Relaxed structures: NbWSe4

In NbWSe4, one Nb atom in 4 was replaced by Cr or Ta. All runs used one cell of 24 atoms, in which the atoms and the lattice relaxed.

NbWSe4 (P-6m2), relaxed in rev-vdW-DF2 (CP2K):
{"group": "P-6m2", "cell": {"a": 3.392, "c": 13.099}, "sites": [["Nb", "1c", "1/3", "2/3", 0], ["Se", "2h", "1/3", "2/3", 0.3732], ["Se", "2i", "2/3", "1/3", 0.1315], ["W", "1f", "2/3", "1/3", 0.5]]}

Cr substituting for Nb in NbWSe4 (P-6m2), 1 in 4, spin-polarized, relaxed in rVV10 (our DFT code):
{"group": "P-6m2", "cell": {"a": 6.814, "c": 13.057}, "sites": [["Cr", "1a", 0, 0, 0], ["Nb", "3j", 0.0031, 0.5015, 0], ["Se", "2g", 0, 0, 0.3718], ["Se", "2i", "2/3", "1/3", 0.1311], ["Se", "6n", 0.0001, 0.5, 0.3716], ["Se", "6n", 0.1616, 0.3231, 0.129], ["W", "1f", "2/3", "1/3", 0.5], ["W", "3k", 0.1666, 0.3333, 0.5]]}

Cr substituting for Nb in NbWSe4 (P-6m2), 1 in 4, spin-polarized, relaxed in r2SCAN+rVV10 (our DFT code):
{"group": "P-6m2", "cell": {"a": 6.723, "c": 13.052}, "sites": [["Cr", "1a", 0, 0, 0], ["Nb", "3j", 0.0081, 0.504, 0], ["Se", "2g", 0, 0, 0.3743], ["Se", "2i", "2/3", "1/3", 0.1279], ["Se", "6n", 0.1624, 0.3249, 0.1282], ["Se", "6n", 0.5, 0, 0.3741], ["W", "1f", "2/3", "1/3", 0.5], ["W", "3k", 0.1667, 0.3334, 0.5]]}

Ta substituting for Nb in NbWSe4 (P-6m2), 1 in 4, relaxed in rVV10 (our DFT code):
{"group": "P-6m2", "cell": {"a": 6.855, "c": 13.061}, "sites": [["Nb", "3j", 0.5042, 0.0085, 0], ["Se", "2g", 0, 0, 0.3722], ["Se", "2i", "2/3", "1/3", 0.1348], ["Se", "6n", 0.0001, 0.5001, 0.3723], ["Se", "6n", 0.1667, 0.3335, 0.1306], ["Ta", "1a", 0, 0, 0], ["W", "1f", "2/3", "1/3", 0.5], ["W", "3k", 0.1666, 0.3332, 0.5]]}

Ta substituting for Nb in NbWSe4 (P-6m2), 1 in 4, relaxed in r2SCAN+rVV10 (our DFT code):
{"group": "P-6m2", "cell": {"a": 6.76, "c": 13.012}, "sites": [["Nb", "3j", 0.0066, 0.5033, 0], ["Se", "2g", 0, 0, 0.3743], ["Se", "2i", "2/3", "1/3", 0.1277], ["Se", "6n", 0.1655, 0.331, 0.1305], ["Se", "6n", 0.5, 0, 0.3742], ["Ta", "1a", 0, 0, 0], ["W", "1f", "2/3", "1/3", 0.5], ["W", "3k", 0.1667, 0.3334, 0.5]]}

Ta substituting for Nb in NbWSe4 (P-6m2), 1 in 4, relaxed in rev-vdW-DF2 (CP2K):
{"group": "P-6m2", "cell": {"a": 6.785, "c": 13.109}, "sites": [["Nb", "3j", 0.5028, 0.0055, 0], ["Se", "2g", 0, 0, 0.3733], ["Se", "2i", "2/3", "1/3", 0.1334], ["Se", "6n", 0.0001, 0.5, 0.3733], ["Se", "6n", 0.1661, 0.3322, 0.1302], ["Ta", "1a", 0, 0, 0], ["W", "1f", "2/3", "1/3", 0.5], ["W", "3k", 0.1666, 0.3332, 0.5]]}
